Relaxed structures: TiFe2Sn

In TiFe2Sn, one Sn atom in 8 was replaced by Ga, In or Sb. All runs used one cell of 32 atoms, in which the atoms and the lattice relaxed.

Ga substituting for Sn in TiFe2Sn (Fm-3m), 1 in 8, relaxed in PBEsol (VASP):
{"group": "Fm-3m", "cell": {"a": 11.865}, "sites": [["Fe", "32f", 0.1226, 0.1226, 0.3774], ["Fe", "32f", 0.1252, 0.1252, 0.1252], ["Ga", "4b", 0, 0, 0.5], ["Sn", "4a", 0, 0, 0], ["Sn", "24d", 0, 0.25, 0.25], ["Ti", "8c", 0.25, 0.25, 0.25], ["Ti", "24e", 0, 0, 0.2536]]}

In substituting for Sn in TiFe2Sn (Fm-3m), 1 in 8, relaxed in PBEsol (VASP):
{"group": "Fm-3m", "cell": {"a": 11.921}, "sites": [["Fe", "32f", 0.1249, 0.1249, 0.1249], ["Fe", "32f", 0.1257, 0.1257, 0.3743], ["In", "4b", 0, 0, 0.5], ["Sn", "4a", 0, 0, 0], ["Sn", "24d", 0, 0.25, 0.25], ["Ti", "8c", 0.25, 0.25, 0.25], ["Ti", "24e", 0, 0, 0.2509]]}

Sb substituting for Sn in TiFe2Sn (Fm-3m), 1 in 8, spin-polarized, relaxed in PBEsol (VASP):
{"group": "Fm-3m", "cell": {"a": 11.916}, "sites": [["Fe", "32f", 0.1241, 0.1241, 0.3759], ["Fe", "32f", 0.1252, 0.1252, 0.1252], ["Sb", "4b", 0, 0, 0.5], ["Sn", "4a", 0, 0, 0], ["Sn", "24d", 0, 0.25, 0.25], ["Ti", "8c", 0.25, 0.25, 0.25], ["Ti", "24e", 0, 0, 0.2491]]}
